Relaxed structures: SrCu2O3

A uniaxial stress strained SrCu2O3 along [001]. Positive strain is tensile. The atoms and the rest of the lattice relaxed, so that the only stress is the imposed one.

SrCu2O3 (Cmmm), relaxed in r2SCAN (VASP):
{"group": "Cmmm", "cell": {"a": 3.932, "b": 11.504, "c": 3.516}, "sites": [["Cu", "4j", 0, 0.3346, 0.5], ["O", "2c", 0, 0.5, 0.5], ["O", "4j", 0, 0.1699, 0.5], ["Sr", "2a", 0, 0, 0]]}

SrCu2O3 (Cmmm), -3% uniaxial strain along [001], relaxed in r2SCAN (VASP):
{"group": "Cmmm", "cell": {"a": 3.939, "b": 11.547, "c": 3.41}, "sites": [["Cu", "4j", 0, 0.3346, 0.5], ["O", "2c", 0, 0.5, 0.5], ["O", "4j", 0, 0.1706, 0.5], ["Sr", "2a", 0, 0, 0]]}

SrCu2O3 (Cmmm), -3% uniaxial strain along [001], relaxed in PBEsol (VASP):
{"group": "Cmmm", "cell": {"a": 3.922, "b": 11.496, "c": 3.395}, "sites": [["Cu", "4j", 0, 0.3349, 0.5], ["O", "2c", 0, 0.5, 0.5], ["O", "4j", 0, 0.1707, 0.5], ["Sr", "2a", 0, 0, 0]]}

SrCu2O3 (Cmmm), -1.5% uniaxial strain along [001], relaxed in r2SCAN (VASP):
{"group": "Cmmm", "cell": {"a": 3.935, "b": 11.525, "c": 3.463}, "sites": [["Cu", "4j", 0, 0.3346, 0.5], ["O", "2c", 0, 0.5, 0.5], ["O", "4j", 0, 0.1702, 0.5], ["Sr", "2a", 0, 0, 0]]}

SrCu2O3 (Cmmm), -1.5% uniaxial strain along [001], relaxed in PBEsol (VASP):
{"group": "Cmmm", "cell": {"a": 3.918, "b": 11.474, "c": 3.448}, "sites": [["Cu", "4j", 0, 0.3349, 0.5], ["O", "2c", 0, 0.5, 0.5], ["O", "4j", 0, 0.1703, 0.5], ["Sr", "2a", 0, 0, 0]]}

SrCu2O3 (Cmmm), +1.5% uniaxial strain along [001], relaxed in r2SCAN (VASP):
{"group": "Cmmm", "cell": {"a": 3.929, "b": 11.482, "c": 3.568}, "sites": [["Cu", "4j", 0, 0.3347, 0.5], ["O", "2c", 0, 0.5, 0.5], ["O", "4j", 0, 0.1695, 0.5], ["Sr", "2a", 0, 0, 0]]}

SrCu2O3 (Cmmm), +1.5% uniaxial strain along [001], relaxed in PBEsol (VASP):
{"group": "Cmmm", "cell": {"a": 3.913, "b": 11.432, "c": 3.553}, "sites": [["Cu", "4j", 0, 0.3349, 0.5], ["O", "2c", 0, 0.5, 0.5], ["O", "4j", 0, 0.1696, 0.5], ["Sr", "2a", 0, 0, 0]]}

SrCu2O3 (Cmmm), +3% uniaxial strain along [001], relaxed in r2SCAN (VASP):
{"group": "Cmmm", "cell": {"a": 3.927, "b": 11.462, "c": 3.621}, "sites": [["Cu", "4j", 0, 0.3347, 0.5], ["O", "2c", 0, 0.5, 0.5], ["O", "4j", 0, 0.1692, 0.5], ["Sr", "2a", 0, 0, 0]]}

SrCu2O3 (Cmmm), +3% uniaxial strain along [001], relaxed in PBEsol (VASP):
{"group": "Cmmm", "cell": {"a": 3.911, "b": 11.411, "c": 3.605}, "sites": [["Cu", "4j", 0, 0.335, 0.5], ["O", "2c", 0, 0.5, 0.5], ["O", "4j", 0, 0.1692, 0.5], ["Sr", "2a", 0, 0, 0]]}

SrCu2O3 (Cmmm), +3% uniaxial strain along [001], other dimensions held, relaxed in r2SCAN (VASP):
{"group": "Cmmm", "cell": {"a": 3.932, "b": 11.503, "c": 3.621}, "sites": [["Cu", "4j", 0, 0.3348, 0.5], ["O", "2c", 0, 0.5, 0.5], ["O", "4j", 0, 0.1695, 0.5], ["Sr", "2a", 0, 0, 0]]}

SrCu2O3 (Cmmm), +3% uniaxial strain along [001], other dimensions held, relaxed in PBEsol (VASP):
{"group": "Cmmm", "cell": {"a": 3.915, "b": 11.453, "c": 3.605}, "sites": [["Cu", "4j", 0, 0.335, 0.5], ["O", "2c", 0, 0.5, 0.5], ["O", "4j", 0, 0.1696, 0.5], ["Sr", "2a", 0, 0, 0]]}
